Relaxed structures: SrInAlGe2

Films of SrInAlGe2 with (11-20) faces were cut to different thicknesses. Each has the bulk's composition, and bare surfaces. The in-plane lattice was held at the bulk's, and all atoms relaxed.

SrInAlGe2 (P3m1), relaxed in r2SCAN:
{"group": "P3m1", "cell": {"a": 4.372, "c": 7.555}, "sites": [["Al", "1a", 0, 0, 0.634], ["Ge", "1a", 0, 0, 0.2652], ["Ge", "1c", "2/3", "1/3", 0.7396], ["In", "1c", "2/3", "1/3", 0.373], ["Sr", "1b", "1/3", "2/3", 0.0003]]}

The (11-20) surface of SrInAlGe2 (P3m1), 4.4 Å film, relaxed in r2SCAN:
10
Lattice="7.5559 0 0 0 7.5727 0 0 0 15.1783" pbc="T T F"
Ge 5.426 6.261 6.219
Ge 1.984 1.219 6.458
In 4.713 1.237 6.604
Sr 7.51 3.73 6.746
Al 2.944 6.484 6.888
Al 2.944 2.698 8.29
Sr 7.51 7.516 8.433
In 4.713 5.023 8.574
Ge 1.984 5.005 8.721
Ge 5.426 2.475 8.96

The (11-20) surface of SrInAlGe2 (P3m1), 4.4 Å film, relaxed in PBEsol:
10
Lattice="7.4246 0 0 0 7.5465 0 0 0 15.1783" pbc="T T F"
Ge 5.359 6.238 6.208
Ge 1.925 1.219 6.422
In 4.65 1.234 6.616
Sr 7.382 3.724 6.761
Al 2.869 6.451 6.881
Al 2.869 2.677 8.298
Sr 7.382 7.498 8.417
In 4.65 5.007 8.562
Ge 1.925 4.993 8.756
Ge 5.359 2.465 8.97

The (11-20) surface of SrInAlGe2 (P3m1), 6.5 Å film, relaxed in r2SCAN:
15
Lattice="7.5559 0 0 0 7.5727 0 0 0 17.3567" pbc="T T F"
Ge 5.277 6.121 6.118
Ge 2.043 1.291 6.445
In 4.701 1.188 6.525
Sr 0.021 3.774 6.468
Al 2.882 6.506 6.829
Sr 7.551 0.028 8.678
Al 2.79 2.4 8.678
Ge 5.601 2.64 8.678
Ge 1.963 4.944 8.678
In 4.867 5.235 8.678
Al 2.882 6.506 10.528
In 4.701 1.188 10.832
Ge 2.043 1.291 10.912
Sr 0.021 3.774 10.889
Ge 5.277 6.121 11.238

The (11-20) surface of SrInAlGe2 (P3m1), 6.5 Å film, relaxed in PBEsol:
15
Lattice="7.4246 0 0 0 7.5465 0 0 0 17.3567" pbc="T T F"
Ge 5.213 6.105 6.119
Ge 1.975 1.285 6.426
In 4.642 1.188 6.541
Sr 0.026 3.768 6.474
Al 2.807 6.477 6.831
Sr 7.422 0.024 8.678
Al 2.716 2.362 8.678
Ge 5.527 2.645 8.678
Ge 1.913 4.908 8.678
In 4.801 5.24 8.678
Al 2.807 6.477 10.525
In 4.642 1.188 10.816
Ge 1.975 1.285 10.931
Sr 0.026 3.768 10.883
Ge 5.213 6.105 11.237

The (11-20) surface of SrInAlGe2 (P3m1), 8.7 Å film, relaxed in r2SCAN:
20
Lattice="7.5559 0 0 0 7.5727 0 0 0 19.535" pbc="T T F"
Ge 5.297 6.15 6.151
In 4.675 1.175 6.53
Ge 2.032 1.285 6.49
Sr 0.035 3.795 6.56
Al 2.899 6.493 6.854
Sr 7.521 7.563 8.533
Ge 5.586 2.571 8.641
Al 2.799 2.502 8.671
Ge 1.966 5.002 8.73
In 4.789 5.113 8.65
Ge 1.966 1.216 10.805
In 4.789 1.326 10.885
Al 2.799 6.288 10.864
Ge 5.586 6.358 10.894
Sr 7.521 3.777 11.002
Al 2.899 2.707 12.681
Sr 0.035 0.009 12.975
In 4.675 4.961 13.005
Ge 2.032 5.071 13.045
Ge 5.297 2.364 13.384

The (11-20) surface of SrInAlGe2 (P3m1), 8.7 Å film, relaxed in PBEsol:
20
Lattice="7.4246 0 0 0 7.5465 0 0 0 19.535" pbc="T T F"
Ge 5.232 6.131 6.163
In 4.615 1.177 6.54
Ge 1.966 1.282 6.473
Sr 0.039 3.792 6.577
Al 2.826 6.465 6.861
Sr 7.388 7.533 8.534
Ge 5.524 2.566 8.647
Al 2.736 2.482 8.665
Ge 1.903 4.977 8.748
In 4.715 5.101 8.659
Ge 1.903 1.203 10.787
In 4.715 1.328 10.876
Al 2.736 6.255 10.87
Ge 5.524 6.34 10.888
Sr 7.388 3.76 11.001
Al 2.826 2.692 12.674
Sr 0.039 0.018 12.958
In 4.615 4.95 12.995
Ge 1.966 5.055 13.062
Ge 5.232 2.358 13.372
